Relaxed structures: Ga5As4Sb

One point defect at a time was put into Ga5As4Sb: Ga vacancy (site 3 of 5); As vacancy (site 4 of 4); F interstitial. The perfect cell has 30 atoms. Its lattice was held, and the atoms relaxed.

Ga5As4Sb (Cm), relaxed in PBEsol (Quantum ESPRESSO):
{"group": "Cm", "cell": {"a": 7.05, "b": 4.07, "c": 16.788, "beta": 98.05}, "sites": [["As", "2a", 0.0473, 0, 0.1426], ["As", "2a", 0.1494, 0.5, 0.9476], ["As", "2a", 0.2508, 0, 0.7525], ["As", "2a", 0.3526, 0.5, 0.5576], ["Ga", "2a", 0.0999, 0.5, 0.8], ["Ga", "2a", 0.2017, 0, 0.6051], ["Ga", "2a", 0.3038, 0.5, 0.4112], ["Ga", "2a", 0.3964, 0, 0.1897], ["Ga", "2a", 0.4985, 0.5, 0.9949], ["Sb", "2a", 0.4496, 0, 0.3487]]}

A neutral Ga vacancy (site 3 of 5) in Ga5As4Sb (Cm), 30-atom cell, spin-polarized, relaxed in PBEsol (Quantum ESPRESSO):
29
Lattice="6.1053 -3.5249 0 -6.1053 -3.5249 0 2.0351 -1.175 -16.6232" pbc="T T T"
Ga -0.01 -4.694 -16.555
Ga 4.08 -4.694 -16.569
Ga 2.035 -1.186 -16.569
As 2.038 -5.876 -15.777
As 4.067 -2.352 -15.748
As 0 -2.347 -15.748
Ga 2.04 -5.878 -13.286
Ga 0.003 -2.352 -13.266
Ga 4.073 -2.351 -13.266
As 0.007 -7.042 -12.474
As -2.028 -3.529 -12.469
As 2.032 -3.535 -12.474
Ga 0.004 -6.961 -9.981
Ga -1.96 -3.568 -9.973
Ga 1.96 -3.572 -9.981
As 4.073 -4.696 -9.257
As 2.033 -1.179 -9.257
As 0.001 -4.7 -8.965
Ga 4.069 -4.681 -6.795
Ga 2.018 -1.183 -6.795
Sb 1.712 -5.688 -5.913
Sb -1.703 -5.647 -5.904
Sb -0.031 -2.751 -5.904
Ga 2.03 -5.872 -3.254
Ga -2.021 -5.864 -3.245
Ga -0.002 -2.367 -3.245
As -2.042 -3.521 -2.409
As 2.044 -3.523 -2.424
As 6.109 -3.533 -2.424

A neutral As vacancy (site 4 of 4) in Ga5As4Sb (Cm), 30-atom cell, relaxed in PBEsol (Quantum ESPRESSO):
29
Lattice="6.1053 -3.5249 0 -6.1053 -3.5249 0 2.0351 -1.175 -16.6232" pbc="T T T"
Ga -0.227 -4.819 -16.314
Ga 4.06 -4.444 -16.314
Ga 2.244 -1.295 -16.331
As 2.026 -5.872 -15.767
As -0.007 -2.343 -15.767
Ga 4.082 -2.357 -13.78
Ga 2.039 -5.877 -13.33
Ga 0.004 -2.352 -13.33
As -2.032 -3.594 -12.632
As 2.096 -3.493 -12.632
As 6.058 -3.497 -12.625
Ga -2.033 -3.577 -10.159
Ga 2.081 -3.5 -10.159
Ga 6.074 -3.507 -10.153
As 0.029 -4.688 -9.331
As 4.074 -4.731 -9.331
As 2.02 -1.166 -9.31
Ga 0.011 -4.696 -6.874
Ga 4.072 -4.711 -6.874
Ga 2.028 -1.171 -6.846
Sb 2.038 -5.863 -5.75
Sb -0.009 -2.359 -5.75
Sb 4.08 -2.356 -5.777
Ga 4.067 -2.348 -3.07
Ga 2.032 -5.866 -3.048
Ga -0.01 -2.351 -3.048
As -2.072 -3.543 -2.228
As 2.033 -3.484 -2.228
As 6.127 -3.538 -2.238

A neutral F interstitial in Ga5As4Sb (Cm), 30-atom cell, relaxed in PBEsol (Quantum ESPRESSO):
31
Lattice="6.1053 -3.5249 0 -6.1053 -3.5249 0 2.0351 -1.175 -16.6232" pbc="T T T"
Ga -0.018 -4.69 -16.546
Ga 4.08 -4.691 -16.549
Ga 2.032 -1.188 -16.549
As 2.034 -5.874 -15.788
As 4.069 -2.351 -15.743
As 0 -2.349 -15.743
Ga 2.039 -5.877 -13.338
Ga 0.003 -2.352 -13.304
Ga 4.074 -2.352 -13.304
As 0.011 -7.051 -12.533
As -2.032 -3.527 -12.532
As 2.041 -3.534 -12.533
Ga 0.01 -7.04 -10.086
Ga -2.021 -3.533 -10.085
Ga 2.032 -3.538 -10.086
As 0.01 -4.706 -9.274
As 4.084 -4.705 -9.315
As 2.047 -1.184 -9.315
Ga 4.055 -4.688 -6.884
Ga 2.017 -1.167 -6.884
Ga -0.019 -4.689 -6.823
Sb 2.058 -5.888 -5.806
Sb 4.043 -2.362 -5.798
Sb -0.003 -2.321 -5.798
F -0.003 -4.698 -3.919
Ga -1.855 -5.766 -3.123
Ga 1.844 -5.765 -3.133
Ga -0.004 -2.56 -3.123
As 6.107 -3.666 -2.36
As -2.158 -3.454 -2.357
As 2.159 -3.456 -2.36
